Relaxed structures: CoCuSn4

Films of CoCuSn4 with (11-20) faces were cut to different thicknesses. Each has the bulk's composition, and bare surfaces. Indices refer to the conventional cell of the ordered crystal (R-3m). On the cubic axes of the simpler crystal in which Co and Cu aren't told apart, (11-20) is of the type {110}. The in-plane lattice was held at the bulk's, and all atoms relaxed.

CoCuSn4 (R-3m), relaxed in PBEsol:
{"group": "R-3m", "cell": {"a": 4.42, "c": 21.569}, "sites": [["Co", "3b", 0, 0, 0.5], ["Cu", "3a", 0, 0, 0], ["Sn", "6c", 0, 0, 0.1285], ["Sn", "6c", 0, 0, 0.3785]]}

CoCuSn4 (R-3m), relaxed in r2SCAN+rVV10:
{"group": "R-3m", "cell": {"a": 4.421, "c": 21.58}, "sites": [["Co", "3b", 0, 0, 0.5], ["Cu", "3a", 0, 0, 0], ["Sn", "6c", 0, 0, 0.1284], ["Sn", "6c", 0, 0, 0.3785]]}

The (11-20) surface of CoCuSn4 (R-3m), 4.4 Å film, relaxed in r2SCAN:
12
Lattice="7.6714 0.0029 0 -2.572 7.2468 0 0 0 15.2098" pbc="T T F"
Sn 3.74 2.608 6.408
Sn 1.359 4.642 6.408
Cu -1.286 3.623 6.521
Sn 6.292 0.829 6.565
Sn -1.193 6.421 6.565
Co 3.836 0.001 6.744
Co 2.55 3.625 8.466
Sn 0.093 2.797 8.645
Sn 5.006 4.452 8.645
Cu 0 0 8.688
Sn 2.645 1.018 8.802
Sn 2.454 6.231 8.802

The (11-20) surface of CoCuSn4 (R-3m), 4.4 Å film, relaxed in PBEsol:
12
Lattice="7.629 0 0 -2.5605 7.2142 0 0 0 15.2098" pbc="T T F"
Sn 3.724 2.587 6.403
Sn 1.344 4.627 6.403
Cu -1.28 3.607 6.513
Sn 6.255 0.827 6.569
Sn -1.186 6.388 6.569
Co 3.814 0 6.763
Co 2.534 3.607 8.446
Sn 0.094 2.78 8.641
Sn 4.974 4.434 8.641
Cu 0 0 8.697
Sn 2.625 1.02 8.807
Sn 2.444 6.194 8.807

The (11-20) surface of CoCuSn4 (R-3m), 4.4 Å film, relaxed in r2SCAN+rVV10:
12
Lattice="7.6332 0.001 0 -2.561 7.2156 0 0 0 15.2098" pbc="T T F"
Sn 3.718 2.601 6.408
Sn 1.354 4.616 6.408
Cu -1.28 3.608 6.515
Sn 6.268 0.824 6.56
Sn -1.196 6.393 6.56
Co 3.817 0.001 6.737
Co 2.536 3.608 8.473
Sn 0.085 2.785 8.65
Sn 4.987 4.432 8.65
Cu 0 0 8.695
Sn 2.635 1.008 8.801
Sn 2.438 6.209 8.801

The (11-20) surface of CoCuSn4 (R-3m), 6.6 Å film, relaxed in r2SCAN:
18
Lattice="7.6714 0.0029 0 -2.572 7.2468 0 0 0 17.4195" pbc="T T F"
Sn 6.286 0.859 6.403
Sn -1.186 6.39 6.403
Sn 3.788 2.643 6.461
Sn 1.311 4.607 6.461
Cu -1.286 3.623 6.621
Co 3.836 0.001 6.724
Cu 0 0 8.71
Sn 2.584 0.946 8.71
Sn 0.092 2.719 8.71
Co 2.55 3.625 8.71
Sn 5.008 4.531 8.71
Sn 2.516 6.304 8.71
Co 3.836 0.001 10.696
Cu -1.286 3.623 10.799
Sn 6.286 0.859 11.017
Sn 3.788 2.643 10.958
Sn 1.311 4.607 10.958
Sn -1.186 6.39 11.017

The (11-20) surface of CoCuSn4 (R-3m), 6.6 Å film, relaxed in PBEsol:
18
Lattice="7.629 0 0 -2.5605 7.2142 0 0 0 17.4195" pbc="T T F"
Sn 6.264 0.846 6.416
Sn -1.196 6.368 6.416
Sn 3.756 2.627 6.467
Sn 1.312 4.587 6.467
Cu -1.28 3.607 6.623
Co 3.814 0 6.723
Cu 0 0 8.71
Sn 2.568 0.939 8.71
Sn 0.082 2.71 8.71
Co 2.534 3.607 8.71
Sn 4.987 4.505 8.71
Sn 2.5 6.275 8.71
Co 3.814 0 10.696
Cu -1.28 3.607 10.797
Sn 6.264 0.846 11.003
Sn 3.756 2.627 10.953
Sn 1.312 4.587 10.953
Sn -1.196 6.368 11.003

The (11-20) surface of CoCuSn4 (R-3m), 6.6 Å film, relaxed in r2SCAN+rVV10:
18
Lattice="7.6332 0.001 0 -2.561 7.2156 0 0 0 17.4195" pbc="T T F"
Sn 6.27 0.845 6.406
Sn -1.198 6.371 6.406
Sn 3.758 2.638 6.457
Sn 1.314 4.579 6.457
Cu -1.28 3.608 6.617
Co 3.817 0.001 6.721
Cu 0 0 8.71
Sn 2.573 0.943 8.71
Sn 0.085 2.709 8.71
Co 2.536 3.608 8.71
Sn 4.988 4.508 8.71
Sn 2.499 6.274 8.71
Co 3.817 0.001 10.698
Cu -1.28 3.608 10.802
Sn 6.27 0.845 11.013
Sn 3.758 2.638 10.962
Sn 1.314 4.579 10.962
Sn -1.198 6.371 11.013

The (11-20) surface of CoCuSn4 (R-3m), 8.8 Å film, relaxed in r2SCAN:
24
Lattice="7.6714 0.0029 0 -2.572 7.2468 0 0 0 19.6293" pbc="T T F"
Sn 6.31 0.834 6.431
Sn 3.752 2.652 6.419
Sn 1.348 4.598 6.419
Sn -1.211 6.415 6.431
Cu -1.286 3.623 6.559
Co 3.836 0.001 6.756
Sn 0.11 2.724 8.617
Sn 4.99 4.526 8.617
Sn 2.603 0.95 8.723
Sn 2.497 6.299 8.723
Cu 0 0 8.832
Co 2.55 3.625 8.792
Co 3.836 0.001 10.837
Cu -1.286 3.623 10.797
Sn 3.783 2.676 10.906
Sn 1.317 4.574 10.906
Sn 6.276 0.902 11.012
Sn -1.176 6.348 11.012
Co 2.55 3.625 12.874
Cu 0 0 13.071
Sn 2.634 0.974 13.21
Sn 0.075 2.792 13.198
Sn 5.024 4.458 13.198
Sn 2.466 6.275 13.21

The (11-20) surface of CoCuSn4 (R-3m), 8.8 Å film, relaxed in PBEsol:
24
Lattice="7.629 0 0 -2.5605 7.2142 0 0 0 19.6293" pbc="T T F"
Sn 6.274 0.826 6.446
Sn 3.727 2.63 6.433
Sn 1.342 4.584 6.433
Sn -1.206 6.388 6.446
Cu -1.28 3.607 6.56
Co 3.814 0 6.771
Sn 0.099 2.713 8.623
Sn 4.969 4.501 8.623
Sn 2.585 0.944 8.735
Sn 2.484 6.27 8.735
Cu 0 0 8.831
Co 2.534 3.607 8.79
Co 3.814 0 10.84
Cu -1.28 3.607 10.798
Sn 3.764 2.663 10.894
Sn 1.305 4.551 10.894
Sn 6.249 0.894 11.006
Sn -1.181 6.32 11.006
Co 2.534 3.607 12.859
Cu 0 0 13.069
Sn 2.622 0.977 13.197
Sn 0.074 2.781 13.183
Sn 4.994 4.433 13.183
Sn 2.446 6.237 13.197

The (11-20) surface of CoCuSn4 (R-3m), 8.8 Å film, relaxed in r2SCAN+rVV10:
24
Lattice="7.6332 0.001 0 -2.561 7.2156 0 0 0 19.6293" pbc="T T F"
Sn 6.285 0.827 6.439
Sn 3.729 2.641 6.428
Sn 1.343 4.575 6.428
Sn -1.212 6.389 6.439
Cu -1.28 3.608 6.56
Co 3.817 0.001 6.759
Sn 0.102 2.712 8.623
Sn 4.97 4.505 8.623
Sn 2.589 0.943 8.728
Sn 2.483 6.273 8.728
Cu 0 0 8.833
Co 2.536 3.608 8.791
Co 3.817 0.001 10.838
Cu -1.28 3.608 10.796
Sn 3.764 2.665 10.901
Sn 1.308 4.551 10.901
Sn 6.251 0.897 11.007
Sn -1.179 6.32 11.007
Co 2.536 3.608 12.871
Cu 0 0 13.069
Sn 2.624 0.968 13.202
Sn 0.068 2.781 13.19
Sn 5.004 4.435 13.19
Sn 2.449 6.249 13.202
